Relaxed structures from a DFT study of O on Se's site in As2Se3 (P21/c)

They can include metastable forms and reference structures, such as a clean host or a free molecule. Learned potentials proposed many of the starting structures, and made any amorphous part.

A periodic cell (As24OSe35), relaxed in r2SCAN+rVV10:
60
Lattice="0 9.9959 0 0.1042 0 12.0943 12.9675 0 0.0064" pbc="T T T"
As 12.433 6.724 0.023
As 3.767 6.736 0.116
As 8.146 6.736 0.175
Se 0.098 8.77 1.105
Se 4.428 8.785 1.171
Se 8.809 8.771 1.249
Se 1.905 2.022 1.48
Se 6.258 2.024 1.49
Se 10.576 2.052 1.516
Se 2.245 5.883 1.826
Se 10.965 5.878 1.811
Se 6.601 5.896 1.87
As 1.658 8.007 2.805
As 5.994 8.013 2.85
As 10.414 7.969 2.889
As 0.502 3.039 3.202
As 4.833 3.029 3.203
As 9.208 3.097 3.26
Se 4.243 0.904 4.189
Se 12.885 0.915 4.197
Se 8.607 0.955 4.209
Se 0.291 7.005 4.58
Se 4.593 6.999 4.574
Se 9.062 6.96 4.678
Se 2.071 3.801 4.878
Se 6.385 3.796 4.89
Se 10.747 3.867 4.984
As 2.732 1.746 5.91
As 7.078 1.75 5.928
As 11.407 1.772 5.941
As 1.731 8.23 6.158
As 6.009 8.219 6.171
As 10.419 8.227 6.264
Se 2.387 6.173 7.203
Se 6.654 6.171 7.232
O 10.985 6.816 7.297
Se 4.137 2.947 7.527
Se 8.462 2.971 7.546
Se 12.797 3.009 7.541
Se 0.246 9.059 7.902
Se 4.508 9.072 7.9
Se 8.827 9.069 7.901
As 12.251 6.936 8.577
As 3.921 6.949 8.893
As 8.234 6.939 8.892
As 2.725 1.945 9.248
As 11.381 1.975 9.24
As 7.072 1.941 9.268
Se 2.136 4.066 10.235
Se 10.785 4.086 10.245
Se 6.469 4.058 10.252
Se 11.111 7.969 10.525
Se 2.467 7.934 10.591
Se 6.86 7.943 10.636
Se 4.292 1.184 10.931
Se 12.923 1.189 10.931
Se 8.637 1.184 10.957
As 0.618 3.24 11.96
As 4.953 3.234 11.977
As 9.28 3.25 11.984

A periodic cell (As24OSe35, charge +2), relaxed in r2SCAN+rVV10:
60
Lattice="0 9.9959 0 0.1042 0 12.0943 12.9675 0 0.0064" pbc="T T T"
As 8.108 6.736 0.102
As 4.074 6.558 0.37
As 12.515 6.552 0.388
Se 4.318 8.843 1.116
Se 0.162 8.687 1.25
Se 8.757 8.747 1.194
Se 1.902 1.9 1.51
Se 6.277 1.98 1.504
Se 10.561 2.024 1.535
Se 6.251 6.007 1.693
Se 2.473 5.822 1.997
Se 10.856 5.809 1.987
As 5.907 8.2 2.842
As 1.801 8.004 2.878
As 10.335 7.976 2.876
As 0.496 2.95 3.205
As 4.838 3 3.2
As 9.218 3.128 3.253
Se 4.287 0.887 4.217
Se 12.823 0.871 4.249
Se 8.537 1.027 4.219
Se 0.318 6.914 4.512
Se 4.617 7.114 4.575
Se 8.949 7.053 4.701
Se 2.076 3.736 4.859
Se 6.347 3.901 4.862
Se 10.774 3.9 4.96
As 2.726 1.706 5.921
As 7.04 1.881 5.947
As 11.387 1.835 5.975
As 10.138 8.7 5.987
As 1.694 8.022 6.12
As 6.011 8.325 6.207
O 11.34 7.535 6.869
Se 2.45 6.019 7.171
Se 6.578 6.23 7.233
Se 4.117 2.943 7.523
Se 8.466 3.074 7.55
Se 12.82 2.983 7.572
Se 12.632 8.512 7.654
Se 4.433 9.132 7.859
Se 8.781 9.159 7.92
As 8.277 6.954 8.791
As 3.867 7.007 8.874
As 2.719 1.932 9.238
As 11.379 1.946 9.256
As 7.088 1.991 9.252
As 0.2 6.778 9.325
Se 2.051 8.079 10.227
Se 2.172 4.016 10.317
Se 6.444 4.068 10.291
Se 10.838 4.055 10.269
Se 6.93 7.963 10.559
Se 11.394 7.723 10.719
Se 4.327 1.121 10.864
Se 12.911 1.089 10.93
Se 8.644 1.199 10.934
As 0.62 3.113 11.991
As 4.948 3.14 11.984
As 9.301 3.241 11.988

A periodic cell (As24OSe35, charge -2), relaxed in r2SCAN+rVV10:
60
Lattice="0 9.9959 0 0.1042 0 12.0943 12.9675 0 0.0064" pbc="T T T"
As 12.325 6.802 0.013
As 3.67 6.725 0.119
As 7.967 6.737 0.103
Se 4.301 8.741 1.245
Se 8.613 8.766 1.241
Se 12.972 8.815 1.156
Se 2.038 1.956 1.476
Se 6.455 1.985 1.492
Se 10.674 2.041 1.485
Se 2.101 5.848 1.797
Se 6.442 5.756 1.822
Se 10.844 5.883 1.764
As 1.549 7.953 2.833
As 10.238 7.967 2.839
As 5.831 7.832 2.897
As 0.705 2.989 3.238
As 5.065 3.075 3.175
As 9.256 3.114 3.208
Se 12.968 0.902 4.224
Se 8.748 0.959 4.232
Se 4.665 0.74 4.489
Se 4.406 6.864 4.597
Se 0.18 6.963 4.616
Se 8.934 6.96 4.659
Se 6.613 3.855 4.765
Se 2.336 3.665 4.858
Se 10.847 3.881 4.902
As 11.484 1.818 5.938
As 2.985 1.585 5.955
As 7.214 1.732 5.953
As 5.845 8.232 6.117
As 1.674 8.173 6.159
As 10.179 8.381 6.232
Se 2.256 6.121 7.269
Se 6.399 6.069 7.335
O 10.751 6.988 7.305
Se 12.922 3.049 7.5
Se 8.653 3.084 7.491
Se 4.29 2.941 7.551
Se 8.437 9.162 7.678
Se 4.356 9.026 7.848
Se 0.172 9.098 7.856
As 12.082 7.024 8.511
As 7.999 6.844 8.868
As 3.866 6.869 8.911
As 11.495 2.03 9.201
As 7.252 2.08 9.192
As 2.909 1.952 9.29
Se 2.281 4.061 10.289
Se 10.928 4.122 10.26
Se 6.653 4.167 10.256
Se 11.001 8.031 10.504
Se 2.393 7.927 10.604
Se 6.693 7.943 10.611
Se 8.798 1.194 10.848
Se 4.489 1.176 10.93
Se 13.03 1.168 10.874
As 0.739 3.179 11.974
As 5.177 3.213 12.031
As 9.381 3.231 11.956

A periodic cell (As24OSe35, charge +1, atomic moments summing to 0.6 μB), relaxed in r2SCAN+rVV10:
60
Lattice="0 9.9959 0 0.1042 0 12.0943 12.9675 0 0.0064" pbc="T T T"
As 3.89 6.698 0.142
As 8.187 6.72 0.166
As 12.509 6.624 0.305
Se 0.213 8.742 1.186
Se 4.464 8.792 1.152
Se 8.832 8.803 1.168
Se 1.878 1.934 1.508
Se 6.262 2.023 1.509
Se 10.529 2.094 1.547
Se 2.41 5.865 1.879
Se 6.632 5.93 1.874
Se 10.937 5.878 1.983
As 1.824 8.001 2.836
As 6.027 8.06 2.85
As 10.374 8.046 2.862
As 0.481 2.994 3.208
As 4.797 3 3.2
As 9.17 3.197 3.26
Se 4.241 0.871 4.201
Se 12.776 0.91 4.227
Se 8.52 1.063 4.179
Se 0.362 6.921 4.494
Se 4.626 7.042 4.573
Se 8.96 7.092 4.639
Se 2.054 3.747 4.884
Se 6.29 3.863 4.897
Se 10.731 3.955 4.969
As 2.71 1.692 5.913
As 7.014 1.828 5.93
As 11.335 1.868 5.953
As 10.102 8.74 5.959
As 1.694 8.015 6.151
As 6.004 8.272 6.192
O 11.297 7.559 6.751
Se 6.702 6.21 7.196
Se 2.357 6.04 7.282
Se 4.111 2.899 7.532
Se 8.419 3.023 7.55
Se 12.79 2.975 7.567
Se 12.589 8.503 7.648
Se 4.476 9.04 7.923
Se 8.769 9.172 7.929
As 8.311 6.97 8.826
As 3.978 6.899 8.901
As 11.338 1.959 9.248
As 12.834 6.711 9.235
As 2.743 1.876 9.266
As 7.038 1.965 9.268
Se 2.137 3.978 10.276
Se 6.435 4.07 10.268
Se 10.788 4.075 10.251
Se 2.537 7.883 10.607
Se 6.922 7.899 10.603
Se 11.268 7.783 10.701
Se 4.325 1.134 10.939
Se 12.863 1.095 10.924
Se 8.615 1.206 10.95
As 0.595 3.126 11.972
As 4.94 3.197 11.985
As 9.257 3.267 11.983

A periodic cell (As24OSe35), relaxed in r2SCAN+rVV10:
60
Lattice="0 9.9959 0 0.1042 0 12.0943 12.9675 0 0.0064" pbc="T T T"
As 3.797 6.742 0.149
As 8.113 6.723 0.144
As 12.453 6.764 0.163
Se 0.138 8.828 1.193
Se 4.46 8.796 1.186
Se 8.759 8.78 1.179
Se 6.272 1.998 1.469
Se 10.554 2.032 1.476
Se 1.777 1.966 1.599
Se 2.277 5.932 1.876
Se 6.597 5.9 1.871
Se 10.935 5.935 1.879
As 6.016 8.019 2.87
As 10.314 8.041 2.878
As 1.702 8.053 2.875
As 4.852 3.01 3.183
As 9.098 3.036 3.171
As 0.453 3.118 3.288
Se 4.252 0.906 4.21
Se 8.542 0.895 4.154
O 12.879 1.645 4.284
Se 0.293 7.042 4.592
Se 4.612 7.007 4.593
Se 8.916 7.027 4.599
Se 2.129 3.845 4.863
Se 6.393 3.799 4.874
Se 10.601 3.845 4.887
As 11.659 1.804 5.602
As 7.058 1.728 5.891
As 2.737 1.776 5.912
As 1.709 8.215 6.215
As 6.018 8.215 6.202
As 10.336 8.233 6.202
Se 6.678 6.16 7.24
Se 10.994 6.171 7.232
Se 2.367 6.162 7.253
Se 8.497 2.909 7.494
Se 4.117 2.953 7.546
Se 12.839 3.006 7.452
Se 0.189 9.056 7.919
Se 4.513 9.064 7.922
Se 8.824 9.066 7.923
As 3.923 6.948 8.927
As 8.242 6.939 8.912
As 12.558 6.932 8.914
As 11.405 1.926 9.126
As 7.073 1.924 9.223
As 2.705 1.938 9.271
Se 6.463 4.043 10.218
Se 10.815 4.028 10.163
Se 2.111 4.03 10.326
Se 11.145 7.936 10.63
Se 2.502 7.961 10.636
Se 6.828 7.952 10.63
Se 12.904 1.144 10.886
Se 4.287 1.163 10.934
Se 8.642 1.163 10.901
As 9.304 3.228 11.906
As 0.539 3.175 11.999
As 4.964 3.211 11.959

A periodic cell (As24OSe35, charge +2), relaxed in r2SCAN+rVV10:
60
Lattice="0 9.9959 0 0.1042 0 12.0943 12.9675 0 0.0064" pbc="T T T"
As 8.173 6.743 0.143
As 3.901 6.839 0.113
As 12.515 6.718 0.175
Se 0.128 8.771 1.249
Se 8.845 8.771 1.203
Se 4.545 8.865 1.196
Se 10.422 2.042 1.424
Se 6.248 2.069 1.528
Se 1.788 2.019 1.637
Se 10.92 5.842 1.835
Se 6.615 5.9 1.83
Se 2.431 5.962 1.839
As 10.374 7.93 2.888
As 1.759 8.035 2.881
As 6.092 8.014 2.862
As 0.681 3.602 3.04
As 9.023 2.971 3.121
As 4.798 3.061 3.248
O 12.34 2.471 3.832
Se 8.501 0.864 4.129
Se 4.268 0.904 4.199
Se 11.094 3.529 4.586
Se 8.979 6.871 4.595
Se 0.382 6.976 4.586
Se 4.67 7.018 4.58
Se 6.353 3.818 4.924
Se 2.089 3.833 4.951
As 2.642 1.664 5.827
As 7.088 1.744 5.902
As 10.401 8.126 6.165
As 1.74 8.194 6.22
As 6.102 8.192 6.184
As 10.714 1.87 6.373
Se 11.044 6.08 7.215
Se 8.744 3.05 7.27
Se 2.452 6.17 7.274
Se 6.709 6.157 7.282
Se 3.985 2.862 7.493
Se 12.514 2.86 7.647
Se 0.176 8.983 7.908
Se 8.913 9.031 7.881
Se 4.571 9.096 7.875
As 8.311 6.943 8.917
As 12.62 6.851 8.907
As 3.981 7.007 8.938
As 2.743 1.823 9.268
As 6.795 1.881 9.39
As 11.261 1.805 9.464
Se 6.429 4.131 10.235
Se 2.159 3.923 10.272
Se 10.72 3.993 10.304
Se 11.211 7.876 10.626
Se 2.549 8.026 10.636
Se 6.907 7.979 10.616
Se 4.654 1.166 10.76
Se 8.428 1.145 10.969
Se 12.903 1.051 11.037
As 9.097 3.27 11.941
As 0.575 3.148 11.966
As 4.977 3.271 11.998

A periodic cell (As24OSe35, charge -2), relaxed in r2SCAN+rVV10:
60
Lattice="0 9.9959 0 0.1042 0 12.0943 12.9675 0 0.0064" pbc="T T T"
As 8.09 6.779 0.135
As 3.632 6.705 0.206
As 12.539 6.92 0.268
Se 4.41 8.814 1.134
Se 8.71 8.847 1.18
Se 12.957 9.066 1.246
Se 2.248 2.111 1.291
Se 6.173 2.107 1.45
Se 10.591 2.167 1.402
Se 6.57 5.934 1.841
Se 2.055 6.033 1.828
Se 10.94 6.004 1.894
As 5.941 8.058 2.816
As 10.287 8.104 2.87
As 1.541 8.529 3.036
As 4.779 3.053 3.211
As 9.222 3.118 3.176
As 0.088 1.601 3.84
O 1.055 0.135 4.091
Se 8.629 0.984 4.134
Se 4.368 0.891 4.181
Se 4.54 7.02 4.539
Se 8.914 7.049 4.594
Se 0.243 7.114 4.576
Se 1.668 3.297 4.695
Se 6.44 3.841 4.824
Se 10.852 3.791 4.825
As 2.786 1.579 5.901
As 11.533 1.721 5.881
As 7.125 1.814 5.886
As 1.66 8.204 6.216
As 5.967 8.206 6.157
As 10.334 8.255 6.2
Se 2.255 6.106 7.191
Se 6.65 6.171 7.217
Se 10.947 6.203 7.276
Se 4.123 2.987 7.363
Se 12.818 2.938 7.533
Se 8.522 3.025 7.472
Se 4.45 9.006 7.886
Se 0.165 9.078 7.937
Se 8.78 9.08 7.893
As 3.833 6.877 8.887
As 8.197 6.965 8.905
As 12.501 6.989 8.975
As 2.781 1.985 9.163
As 7.025 2.067 9.195
As 11.414 1.994 9.298
Se 2.309 4.128 10.143
Se 6.44 4.142 10.218
Se 10.784 4.134 10.238
Se 2.453 7.953 10.582
Se 6.773 7.964 10.619
Se 4.458 1.137 10.712
Se 11.13 8.041 10.667
Se 8.57 1.238 10.891
Se 13.047 1.321 10.93
As 4.737 3.167 11.932
As 9.212 3.304 11.904
As 0.892 3.33 12.054

A periodic cell (As24OSe35, charge -1, atomic moments summing to 0.7 μB), relaxed in r2SCAN+rVV10:
60
Lattice="0 9.9959 0 0.1042 0 12.0943 12.9675 0 0.0064" pbc="T T T"
As 3.623 6.716 0.202
As 8.078 6.808 0.151
As 12.511 6.903 0.258
Se 2.267 2.032 1.204
Se 4.369 8.815 1.168
Se 8.703 8.863 1.203
Se 12.951 9.027 1.264
Se 6.244 2.145 1.428
Se 10.62 2.168 1.413
Se 6.556 5.942 1.849
Se 2.058 5.98 1.811
Se 10.924 6.001 1.898
As 5.93 8.061 2.83
As 10.274 8.098 2.887
As 1.522 8.448 3.051
As 4.845 3.073 3.204
As 9.24 3.129 3.181
As 0.049 1.508 3.832
O 1.044 0.067 4.098
Se 8.627 0.993 4.129
Se 4.412 0.903 4.162
Se 1.676 3.232 4.556
Se 4.538 7.028 4.56
Se 8.896 7.043 4.605
Se 0.223 7.058 4.6
Se 10.872 3.782 4.828
Se 6.44 3.856 4.854
As 2.791 1.554 5.855
As 11.518 1.702 5.877
As 7.123 1.801 5.874
As 1.641 8.183 6.216
As 5.952 8.227 6.176
As 10.329 8.246 6.199
Se 2.274 6.107 7.208
Se 6.641 6.201 7.241
Se 10.93 6.2 7.288
Se 4.091 2.972 7.366
Se 12.85 2.932 7.492
Se 8.519 3.003 7.486
Se 4.432 9.04 7.91
Se 0.147 9.083 7.926
Se 8.795 9.109 7.901
As 3.827 6.918 8.909
As 8.194 7.011 8.922
As 12.493 6.999 8.972
As 2.719 2.01 9.163
As 7.069 2.036 9.203
As 11.449 1.996 9.263
Se 2.203 4.154 10.131
Se 6.47 4.148 10.178
Se 10.862 4.132 10.23
Se 2.433 7.991 10.601
Se 6.77 8.008 10.638
Se 11.12 8.041 10.676
Se 4.328 1.239 10.851
Se 8.62 1.261 10.899
Se 13.04 1.255 10.919
As 4.906 3.331 11.909
As 9.286 3.325 11.907
As 0.842 3.283 11.994

A periodic cell (As24OSe35, charge +1, atomic moments summing to 0.6 μB), relaxed in r2SCAN+rVV10:
60
Lattice="0 9.9959 0 0.1042 0 12.0943 12.9675 0 0.0064" pbc="T T T"
As 8.179 6.74 0.142
As 3.937 6.849 0.114
As 12.528 6.735 0.175
Se 0.143 8.803 1.229
Se 8.845 8.781 1.193
Se 4.594 8.88 1.193
Se 10.397 2.024 1.424
Se 6.212 2.093 1.51
Se 1.855 2.053 1.564
Se 10.952 5.875 1.848
Se 2.451 6 1.832
Se 6.644 5.907 1.851
As 6.117 8.025 2.874
As 10.373 7.96 2.888
As 1.774 8.077 2.864
As 0.725 3.589 2.989
As 9.084 2.956 3.183
As 4.795 3.08 3.237
O 12.431 2.405 3.682
Se 4.212 0.925 4.169
Se 8.535 0.877 4.225
Se 11.212 3.433 4.591
Se 8.995 6.87 4.591
Se 0.398 7.021 4.572
Se 4.675 7.024 4.574
Se 2.072 3.843 4.945
Se 6.347 3.803 4.935
As 2.638 1.69 5.846
As 6.992 1.731 5.942
As 10.409 8.104 6.18
As 1.755 8.207 6.226
As 6.094 8.204 6.193
As 10.957 1.788 6.299
Se 11.053 6.036 7.2
Se 6.713 6.147 7.247
Se 2.455 6.165 7.255
Se 3.986 2.852 7.525
Se 8.457 2.88 7.54
Se 12.63 2.843 7.666
Se 0.18 8.978 7.915
Se 8.925 9.006 7.899
Se 4.591 9.088 7.902
As 12.622 6.835 8.893
As 8.301 6.907 8.906
As 3.997 6.984 8.921
As 2.658 1.854 9.291
As 6.877 1.947 9.282
As 11.272 1.827 9.426
Se 2.071 3.996 10.237
Se 6.371 4.105 10.225
Se 10.701 4.003 10.28
Se 11.222 7.872 10.614
Se 2.57 8.004 10.622
Se 6.918 7.972 10.61
Se 4.316 1.183 10.942
Se 12.883 1.088 11.042
Se 8.422 1.161 10.955
As 9.086 3.254 11.935
As 0.561 3.19 11.962
As 4.884 3.276 11.979

A periodic cell (As24OSe35), relaxed in r2SCAN+rVV10:
60
Lattice="0 9.9959 0 0.1042 0 12.0943 12.9675 0 0.0064" pbc="T T T"
As 8.073 6.746 0.123
As 3.742 6.74 0.199
As 12.495 6.755 0.203
Se 4.465 8.816 1.159
Se 8.763 8.783 1.178
Se 0.083 8.764 1.391
Se 1.923 2.031 1.463
Se 6.229 2.022 1.473
Se 10.561 1.993 1.485
Se 10.871 5.86 1.812
Se 6.564 5.916 1.857
Se 2.29 5.95 2.005
As 10.264 7.934 2.876
As 6.022 8.05 2.853
As 1.824 8.13 3.006
As 0.499 3.036 3.165
As 4.813 3.032 3.191
As 9.151 3.014 3.197
Se 4.218 0.919 4.198
Se 8.547 0.896 4.197
Se 12.89 0.924 4.19
Se 8.815 6.925 4.569
Se 4.614 7.038 4.59
O 0.976 7.584 4.567
Se 2.058 3.845 4.83
Se 6.372 3.804 4.871
Se 10.706 3.803 4.868
As 2.705 1.802 5.904
As 7.045 1.753 5.912
As 11.376 1.756 5.912
As 1.834 8.309 6.039
As 10.265 8.147 6.14
As 6.017 8.239 6.228
Se 2.347 6.203 7.116
Se 10.934 6.14 7.241
Se 6.665 6.169 7.249
Se 4.125 2.983 7.512
Se 8.458 2.959 7.516
Se 12.777 2.96 7.527
Se 0.13 9.04 7.674
Se 8.817 9.073 7.884
Se 4.522 9.058 7.967
As 12.59 6.961 8.818
As 3.841 6.92 8.883
As 8.227 6.966 8.92
As 7.056 1.947 9.24
As 11.393 1.908 9.246
As 2.722 1.953 9.224
Se 10.813 4.032 10.24
Se 2.118 4.063 10.223
Se 6.467 4.066 10.235
Se 2.461 7.951 10.635
Se 6.771 7.971 10.621
Se 11.253 7.973 10.62
Se 12.949 1.139 10.941
Se 4.285 1.188 10.908
Se 8.614 1.176 10.924
As 0.606 3.218 11.945
As 4.94 3.24 11.951
As 9.287 3.227 11.963

A periodic cell (As24OSe35, charge +2), relaxed in r2SCAN+rVV10:
60
Lattice="0 9.9959 0 0.1042 0 12.0943 12.9675 0 0.0064" pbc="T T T"
As 7.941 6.414 0.073
As 3.749 6.699 0.211
As 12.49 6.727 0.394
Se 9.101 8.48 0.935
Se 4.463 8.818 1.113
Se 0.138 8.834 1.38
Se 10.565 1.904 1.471
Se 1.911 2.04 1.487
Se 6.205 1.958 1.452
Se 6.515 5.856 1.915
Se 2.219 5.98 1.981
Se 11.178 5.719 2.14
As 5.959 8.039 2.824
As 1.892 8.216 2.94
As 10.487 7.809 3.006
As 9.113 2.925 3.158
As 4.826 3.001 3.175
As 0.496 3.075 3.189
Se 8.543 0.822 4.178
Se 4.196 0.928 4.218
Se 12.891 0.98 4.226
O 0.953 7.727 4.491
Se 8.852 6.944 4.559
Se 4.589 7.024 4.596
Se 6.417 3.758 4.835
Se 2.088 3.885 4.834
Se 10.595 3.793 4.866
As 7.023 1.701 5.896
As 11.342 1.797 5.925
As 2.721 1.861 5.931
As 1.823 8.406 5.919
As 10.263 8.241 6.126
As 5.991 8.208 6.246
Se 11.12 6.207 7.098
Se 6.662 6.112 7.196
Se 1.789 6.28 7.311
Se 8.434 2.914 7.51
Se 12.728 3.041 7.519
Se 4.132 3.073 7.517
Se 0.127 9.32 7.468
Se 8.811 9.014 7.926
Se 4.431 8.986 7.958
As 12.789 7.187 8.53
As 3.729 6.891 8.893
As 8.24 6.858 8.867
As 7.037 1.907 9.239
As 2.696 2.031 9.202
As 11.365 1.966 9.237
Se 6.454 4.029 10.235
Se 10.78 4.049 10.279
Se 2.109 4.114 10.262
Se 6.765 7.794 10.612
Se 2.48 7.952 10.659
Se 8.603 1.119 10.904
Se 12.961 1.15 10.879
Se 4.23 1.185 10.872
Se 10.797 8.024 11.305
As 4.925 3.194 11.945
As 9.279 3.148 11.976
As 0.588 3.189 11.959

A periodic cell (As24OSe35, charge -2), relaxed in r2SCAN+rVV10:
60
Lattice="0 9.9959 0 0.1042 0 12.0943 12.9675 0 0.0064" pbc="T T T"
As 3.794 6.742 0.05
As 7.979 6.743 0.114
As 12.465 6.774 0.29
Se 4.396 8.767 1.158
Se 8.593 8.763 1.252
Se 1.997 2.062 1.427
Se 0.204 8.753 1.427
Se 6.351 1.971 1.452
Se 10.67 2.056 1.487
Se 6.489 5.821 1.833
Se 2.296 5.857 1.926
Se 10.882 5.902 1.924
As 5.949 7.93 2.847
As 10.282 8.03 2.846
As 1.933 7.948 2.99
As 0.628 3.126 3.129
As 4.933 2.994 3.166
As 9.269 3.093 3.203
Se 12.932 1.018 4.115
Se 4.309 0.876 4.152
Se 8.714 0.941 4.162
Se 4.564 6.934 4.594
Se 9.081 7.066 4.688
Se 2.224 3.809 4.802
Se 6.467 3.792 4.868
Se 10.799 3.886 4.92
O 12.354 7.701 5.114
As 1.054 8.14 5.548
As 2.77 1.721 5.862
As 7.165 1.719 5.874
As 11.469 1.799 5.901
As 5.965 8.203 6.194
As 10.829 8.214 6.163
Se 1.808 6.228 6.97
Se 6.615 6.214 7.315
Se 4.194 2.911 7.477
Se 8.544 2.916 7.503
Se 12.885 2.963 7.519
Se 10.832 6.247 7.492
Se 4.251 9.047 7.727
Se 8.566 9.293 7.946
Se 12.887 9.257 8.024
As 3.473 6.949 8.589
As 8.187 7.203 8.924
As 12.497 7.154 9.053
As 7.227 1.772 9.216
As 11.513 1.849 9.226
As 2.802 1.921 9.228
Se 6.608 3.973 10.209
Se 10.933 4.044 10.241
Se 2.238 4.073 10.186
Se 2.417 7.969 10.585
Se 6.601 7.935 10.699
Se 4.377 1.149 10.892
Se 8.832 1.156 10.911
Se 11.108 8.011 10.881
Se 0.102 1.164 10.95
As 5.083 3.208 11.911
As 0.692 3.277 11.907
As 9.38 3.262 11.932

A periodic cell (As24OSe35, charge -1, atomic moments summing to 0.5 μB), relaxed in r2SCAN+rVV10:
60
Lattice="0 9.9959 0 0.1042 0 12.0943 12.9675 0 0.0064" pbc="T T T"
As 8.005 6.747 0.131
As 12.46 6.759 0.176
Se 4.245 8.725 1.237
Se 8.657 8.777 1.23
Se 0.27 8.747 1.258
Se 1.969 2.013 1.432
Se 6.333 1.948 1.46
Se 10.636 2.073 1.486
Se 2.281 5.746 1.718
Se 6.517 5.866 1.858
Se 10.949 5.943 1.89
As 10.357 8.082 2.8
As 1.779 7.748 2.853
As 5.909 7.956 2.868
As 0.597 3.089 3.136
As 4.911 2.966 3.161
As 9.245 3.099 3.213
Se 12.916 0.989 4.135
Se 4.29 0.858 4.173
Se 8.709 0.955 4.185
Se 4.586 6.941 4.614
Se 9.146 7.07 4.63
Se 2.196 3.814 4.793
Se 6.44 3.775 4.859
Se 10.803 3.9 4.898
O 12.465 7.783 5.249
As 2.763 1.743 5.866
As 7.143 1.72 5.886
As 11.446 1.824 5.904
As 1.019 8.326 5.985
As 10.786 8.186 6.125
As 6.011 8.2 6.196
Se 1.859 6.245 7.051
Se 6.673 6.2 7.294
Se 4.186 2.927 7.478
Se 8.505 2.951 7.5
Se 12.867 2.99 7.526
Se 10.833 6.217 7.451
Se 4.307 9.039 7.739
Se 8.6 9.289 7.929
Se 0.07 9.192 8.096
As 3.586 6.913 8.603
As 8.191 7.216 8.933
As 12.486 7.032 9.041
As 7.195 1.826 9.223
As 2.809 1.913 9.226
As 11.438 1.973 9.236
Se 2.262 4.05 10.209
Se 6.562 3.992 10.222
Se 10.868 4.101 10.247
Se 2.469 7.94 10.546
Se 6.642 7.969 10.736
Se 11.105 8.029 10.783
Se 4.372 1.122 10.891
Se 8.806 1.168 10.902
Se 13.001 1.212 10.936
As 5.06 3.177 11.927
As 0.707 3.273 11.924
As 9.325 3.256 11.951
As 3.942 6.717 12.079

A periodic cell (As24OSe35, charge -2), relaxed in r2SCAN+rVV10:
60
Lattice="0 9.9959 0 0.1042 0 12.0943 12.9675 0 0.0064" pbc="T T T"
As 3.708 6.776 0.12
As 8.053 6.722 0.153
Se 12.932 8.812 1.122
Se 4.368 8.801 1.218
Se 8.676 8.746 1.27
Se 1.996 2.02 1.461
Se 6.427 1.968 1.49
Se 10.74 2.121 1.499
Se 10.799 5.776 1.758
Se 2.154 5.897 1.793
Se 6.503 5.865 1.853
As 1.535 8.015 2.765
As 10.248 7.846 2.887
As 5.929 7.966 2.881
As 0.583 3.047 3.187
As 5.076 3.002 3.247
As 9.333 3.287 3.158
Se 4.384 0.883 4.238
Se 12.951 0.935 4.199
Se 8.985 0.72 4.544
Se 0.207 6.987 4.558
Se 4.527 6.953 4.593
Se 8.897 6.86 4.67
Se 6.69 3.707 4.844
Se 2.213 3.798 4.821
Se 10.876 3.908 4.858
As 2.845 1.758 5.905
As 11.436 1.782 5.931
As 7.339 1.59 5.969
As 1.592 8.281 6.119
As 5.995 8.171 6.167
As 10.211 8.264 6.211
Se 2.27 6.235 7.201
Se 6.546 6.099 7.27
O 10.738 6.789 7.328
Se 4.269 2.976 7.496
Se 12.94 3.11 7.466
Se 8.627 3.007 7.554
Se 8.615 9.058 7.821
Se 13.007 9.09 7.776
Se 4.492 9.072 7.881
As 12.054 6.907 8.511
As 8.141 6.871 8.904
As 3.831 6.978 8.876
As 2.86 1.991 9.234
As 11.542 2.091 9.153
As 7.262 1.998 9.282
Se 10.972 4.194 10.193
Se 2.305 4.099 10.261
Se 6.59 4.089 10.296
Se 11.001 8.016 10.474
Se 6.771 7.925 10.628
Se 2.419 7.988 10.597
Se 0.101 1.212 10.826
Se 4.419 1.16 10.9
Se 8.848 1.235 10.931
As 0.717 3.233 11.932
As 5.095 3.174 12.003
As 9.488 3.304 11.99
As 12.391 6.787 12.062
